Relaxed structures: KNaNiF4

In KNaNiF4, every Ni atom was replaced by Co or Pd. Each began in the structure of KNaNiF4, and the atoms and the lattice relaxed within its symmetry.

KNaNiF4 (Fmm2), spin-polarized, unstable to distortion according to a learned potential, relaxed in PBE+U (SIESTA):
{"group": "Fmm2", "cell": {"a": 5.705, "b": 5.706, "c": 12.683}, "sites": [["F", "4a", 0, 0, 0.1631], ["F", "4a", 0, 0, 0.8429], ["F", "8b", 0.25, 0.25, 0.4943], ["K", "4a", 0, 0, 0.6472], ["Na", "4a", 0, 0, 0.3582], ["Ni", "4a", 0, 0, 0.0001]]}

KNaPdF4 (Fmm2), unstable to distortion according to a learned potential, relaxed in r2SCAN (VASP):
{"group": "Fmm2", "cell": {"a": 6.021, "b": 6.053, "c": 12.251}, "sites": [["F", "4a", 0, 0, 0.1757], ["F", "4a", 0, 0, 0.8358], ["F", "8b", 0.25, 0.25, 0.4942], ["K", "4a", 0, 0, 0.6378], ["Na", "4a", 0, 0, 0.36], ["Pd", "4a", 0, 0, 0.0024]]}

KNaPdF4 (Fmm2), unstable to distortion according to a learned potential, relaxed in PBE+U (SIESTA):
{"group": "Fmm2", "cell": {"a": 6.117, "b": 6.14, "c": 12.496}, "sites": [["F", "4a", 0, 0, 0.1735], ["F", "4a", 0, 0, 0.8367], ["F", "8b", 0.25, 0.25, 0.4938], ["K", "4a", 0, 0, 0.6395], ["Na", "4a", 0, 0, 0.361], ["Pd", "4a", 0, 0, 0.0018]]}

KNaPdF4 (Fmm2), held on the lattice of KNaNiF4, relaxed in PBE (VASP):
{"group": "Fmm2", "cell": {"a": 5.675, "b": 5.676, "c": 12.597}, "sites": [["F", "4a", 0, 0, 0.1665], ["F", "4a", 0, 0, 0.8198], ["F", "8b", 0.25, 0.25, 0.0084], ["K", "4a", 0, 0, 0.355], ["Na", "4a", 0, 0, 0.6444], ["Pd", "4a", 0, 0, 0.9975]]}

KNaPdF4 (Fmm2), held on the lattice of KNaNiF4, relaxed in r2SCAN (VASP):
{"group": "Fmm2", "cell": {"a": 5.573, "b": 5.576, "c": 12.402}, "sites": [["F", "4a", 0, 0, 0.1822], ["F", "4a", 0, 0, 0.8325], ["F", "8b", 0.25, 0.25, 0.4907], ["K", "4a", 0, 0, 0.6438], ["Na", "4a", 0, 0, 0.3572], ["Pd", "4a", 0, 0, 0.003]]}

KNaPdF4 (Fmm2), held on the lattice of KNaNiF4, relaxed in PBE+U (SIESTA):
{"group": "Fmm2", "cell": {"a": 5.704, "b": 5.706, "c": 12.682}, "sites": [["F", "4a", 0, 0, 0.1787], ["F", "4a", 0, 0, 0.8342], ["F", "8b", 0.25, 0.25, 0.4918], ["K", "4a", 0, 0, 0.6451], ["Na", "4a", 0, 0, 0.3561], ["Pd", "4a", 0, 0, 0.0022]]}
